Relaxed structures: NaCuSe

In NaCuSe, one Cu atom in 8 was replaced by Co, Cd or Pb. All runs used one cell of 24 atoms, in which the atoms and the lattice relaxed.

Co substituting for Cu in NaCuSe (P4/nmm), 1 in 8, spin-polarized, relaxed in PBEsol (GPAW):
{"group": "I-4m2", "cell": {"a": 8.022, "c": 13.696}, "sites": [["Co", "2a", 0, 0, 0], ["Cu", "2b", 0, 0, 0.5], ["Cu", "4f", 0, 0.5, 0.5029], ["Cu", "8g", 0.2485, 0.2485, 0], ["Na", "8i", 0, 0.2496, 0.6695], ["Na", "8i", 0, 0.253, 0.1705], ["Se", "8i", 0, 0.2443, 0.8902], ["Se", "8i", 0, 0.2507, 0.3902]]}

Cd substituting for Cu in NaCuSe (P4/nmm), 1 in 8, relaxed in PBEsol (GPAW):
{"group": "I-4m2", "cell": {"a": 8.132, "c": 13.998}, "sites": [["Cd", "2a", 0, 0, 0], ["Cu", "2b", 0, 0, 0.5], ["Cu", "4f", 0, 0.5, 0.0004], ["Cu", "8g", 0.2447, 0.2447, 0.5], ["Na", "8i", 0, 0.2447, 0.6692], ["Na", "8i", 0, 0.2543, 0.1721], ["Se", "8i", 0, 0.2514, 0.3916], ["Se", "8i", 0, 0.2631, 0.8842]]}

Pb substituting for Cu in NaCuSe (P4/nmm), 1 in 8, relaxed in PBEsol (GPAW):
24
Lattice="-0.0497 8.23 -0.1236 -8.1115 0.0497 -0.3547 4.3377 3.9833 7.4863" pbc="T T T"
Na -6.099 4.363 0.545
Na -6.064 8.251 0.542
Na -2.109 4.032 1.166
Se -0.162 6.112 1.168
Na -2.086 8.204 1.207
Se -4.128 6.098 1.931
Se 0.151 2.368 2.199
Se -4.106 1.892 2.265
Cu 0.021 4.763 3.222
Cu -1.957 2.106 3.504
Cu 2.008 3.065 3.529
Pb 0.622 7.572 3.516
Cu -4.322 7.913 3.544
Cu -3.772 4.004 3.61
Cu -2.294 6.104 3.567
Cu -5.72 5.616 3.676
Se -1.903 8.163 4.843
Se -1.707 4.154 4.975
Na -3.95 10.136 5.535
Na 0.29 10.135 5.528
Se 2.346 3.933 5.783
Se 2.352 7.948 5.867
Na -3.78 6.068 6.177
Na 0.328 5.927 6.259
